Crystal record: Ge6C5 (C2/m)

Ge6C5 was derived from Sn6C5 (C2/m; itself made from Nb6C5 by substitution) by replacing Sn by Ge.

Method
The geometry is from PBEsol (GPAW, 550 eV cutoff) under symmetry constraints. Values from the machine-learned potential MACE-MPA-0 follow a separate relaxation.

Computing times, on virtual CPUs of a shared server
Method | k-points | One run
PBEsol (GPAW) | 7×7×6 | 4.8 min on 2 CPUs
MACE-MPA-0 | n/a | under 1 s on 1 CPU
One run is the wall time to compute the 11-atom cell from scratch, at fixed geometry with those k-points, plus any analysis of its bands, orbitals and charges, which differs between methods.

A machine-learned potential finds that this structure, once disturbed, distorts and gains at least 234 meV per atom. The density of states is a broadened average over interpolated bands, and can be 20% or more from the value at the Fermi level itself. The formation energy's elemental references include diamond-cubic C.

Structure
The crystal is monoclinic (C2/m). Its primitive cell in extended XYZ format, in Å:
11
Lattice="-4.6071 -0.9623 2.546 4.6071 -0.9623 2.546 0 5.429 -0.0213" pbc="T T T"
C 0 1.752 2.535
C -1.509 -0.962 2.546
C 1.509 -0.962 2.546
C -3.091 1.752 2.535
C 3.091 1.752 2.535
Ge 0 3.454 1.329
Ge 0 0.05 3.742
Ge 1.601 2.624 3.757
Ge 1.601 0.88 1.313
Ge -1.601 0.88 1.313
Ge -1.601 2.624 3.757

Properties
Method | Formation energy (eV/atom) | Volume per atom (Å³) | Density of states within 0.4 eV of E_F (states/eV per atom)
PBEsol | 1.068 | 11.56 | 0.25
MACE-MPA-0 | 1.078 | 12.68 | n/a

It has no band gap in PBEsol, and the states at the Fermi level are mainly C p, Ge s and Ge p.

Stability
At 0 K, MACE-MPA-0 finds it unstable, with imaginary vibration at the zone centre (down to 262i cm⁻¹). In PBEsol it is unstable against its elements.